AlB3N2As2 (Cmm2)

AlB3N2As2 was derived from AlB3P2Sb2 (Cmm2; itself made from BP by substitution) by replacing Sb by As, then replacing P by N.

Method
r2SCAN: meta-GGA DFT, gave the structure
PBEsol: plane-wave DFT, relaxed for itself
PET-MAD-S 1.6: machine-learned potential, relaxed for itself

Computing times, on virtual CPUs of a shared AMD EPYC server
Method | k-points | One run
r2SCAN | 8×8×8 | 56 s on 1 CPU
PBEsol | 8×8×8 | 44 s on 1 CPU
r2SCAN+SOC | 8×8×8 | 69 s on 2 CPUs
HSE06 | 8×8×8 | 67 s on 4 CPUs
PET-MAD-S 1.6 | n/a | under 1 s on 1 CPU
One run is the wall time to compute the 8-atom cell from scratch, at fixed geometry with those k-points, plus any analysis of its bands, orbitals and charges, which differs between methods.

The cell's proportions changed by 26% as it relaxed. A machine-learned potential finds that this structure, once disturbed, distorts and gains at least 120 meV per atom. The density of states is a broadened average over interpolated bands, and can be 20% or more from the value at the Fermi level itself.

Structure
Orthorhombic, Cmm2 (No. 35), with a = 5.424 Å, b = 6.559 Å, c = 4.812 Å
B 2a (0, 0, 0.115), 4c (1/4, 1/4, 0.430)
Al 2b (0, 1/2, 0.116)
N 4e (0, 0.219, 0.255)
As 4d (0.245, 0, 0.699)

Properties
Property | Method and value
Formation energy (eV/atom) | r2SCAN gives 0.000, PBEsol gives −0.054, PET-MAD-S 1.6 gives −0.005
Volume per atom (Å³) | r2SCAN gives 10.70, PBEsol gives 10.62, PET-MAD-S 1.6 gives 10.50
Bulk modulus (GPa) | PET-MAD-S 1.6 gives 158
Density of states within 0.4 eV of E_F (states/eV per atom) | r2SCAN gives 0.21, PBEsol gives 0.22

It has no band gap in r2SCAN. It has none in HSE06 either.

Stability
At 0 K, r2SCAN finds it unstable, with imaginary vibration at the zone centre (down to 346i cm⁻¹).